Computed properties of ScNbPt2 (Amm2)

ScNbPt2 was derived from ScTaPt2 (Amm2; itself made from ZrSi by substitution) by replacing Ta by Nb.

The geometry is from PBEsol (GPAW, 550 eV cutoff) under symmetry constraints. Values from the machine-learned potential MACE-MPA-0 follow a separate relaxation.

Computing times, on virtual CPUs of a shared server
Method | k-points | One run
PBEsol (GPAW) | 8×14×14 | 3.1 min on 8 CPUs
MACE-MPA-0 | n/a | under 1 s on 1 CPU
One run is the wall time to compute the 4-atom cell from scratch, at fixed geometry with those k-points, plus any analysis of its bands, orbitals and charges, which differs between methods.

The density of states is a broadened average over interpolated bands, and can be 20% or more from the value at the Fermi level itself. The Fermi velocity is from interpolated bands, which at times puts it 10 to 20% too low.

The crystal is orthorhombic (Amm2). Its primitive cell in POSCAR format:
ScNbPt2
1.0
4.5339 0 0
0 1.4483 5.1264
0 -1.4483 5.1264
Sc Nb Pt
1 1 2
Direct
0.5 0.6474 0.6474
0 0.3501 0.3501
0 0.0902 0.0902
0.5 0.9123 0.9123

At 0 K, MACE-MPA-0 finds no imaginary vibration in a supercell of 32 atoms.

Property | PBEsol | MACE-MPA-0
Formation energy (eV/atom) | −0.848 | −0.841
Volume per atom (Å³) | 16.83 | 17.58
Bulk modulus (GPa) | n/a | 154
Density of states at E_F (states/eV per atom) | 0.67 | n/a
Mean Fermi velocity (10⁵ m/s) | 3.2 | n/a

It has no band gap in PBEsol.